Relaxed structures: K6ZnSe4

In K6ZnSe4, every Se atom was replaced by S or Te. Each began in the structure of K6ZnSe4, and the atoms and the lattice relaxed within its symmetry.

K6ZnS4 (P63mc), relaxed in PBE (VASP):
{"group": "P6_3mc", "cell": {"a": 9.869, "c": 7.731}, "sites": [["K", "6c", 0.0579, 0.529, 0.3666], ["K", "6c", 0.1471, 0.2943, 0.0425], ["S", "2b", "1/3", "2/3", 0.0683], ["S", "6c", 0.1976, 0.3951, 0.6538], ["Zn", "2b", "1/3", "2/3", 0.7526]]}

K6ZnTe4 (P63mc), relaxed in r2SCAN (VASP):
{"group": "P6_3mc", "cell": {"a": 10.912, "c": 8.362}, "sites": [["K", "6c", 0.0462, 0.5231, 0.3641], ["K", "6c", 0.1482, 0.2963, 0.0496], ["Te", "2b", "1/3", "2/3", 0.0763], ["Te", "6c", 0.1962, 0.3925, 0.6472], ["Zn", "2b", "1/3", "2/3", 0.7505]]}

K6ZnS4 (P63mc), held on the lattice of K6ZnSe4, relaxed in r2SCAN (VASP):
{"group": "P6_3mc", "cell": {"a": 10.191, "c": 7.901}, "sites": [["K", "6c", 0.0576, 0.5288, 0.3694], ["K", "6c", 0.1515, 0.303, 0.041], ["S", "2b", "1/3", "2/3", 0.0633], ["S", "6c", 0.201, 0.4021, 0.6546], ["Zn", "2b", "1/3", "2/3", 0.7516]]}

K6ZnS4 (P63mc), held on the lattice of K6ZnSe4, relaxed in PBE (VASP):
{"group": "P6_3mc", "cell": {"a": 10.283, "c": 8.016}, "sites": [["K", "6c", 0.0618, 0.5309, 0.3708], ["K", "6c", 0.1519, 0.3037, 0.0375], ["S", "2b", "1/3", "2/3", 0.0643], ["S", "6c", 0.2008, 0.4016, 0.6557], ["Zn", "2b", "1/3", "2/3", 0.7531]]}
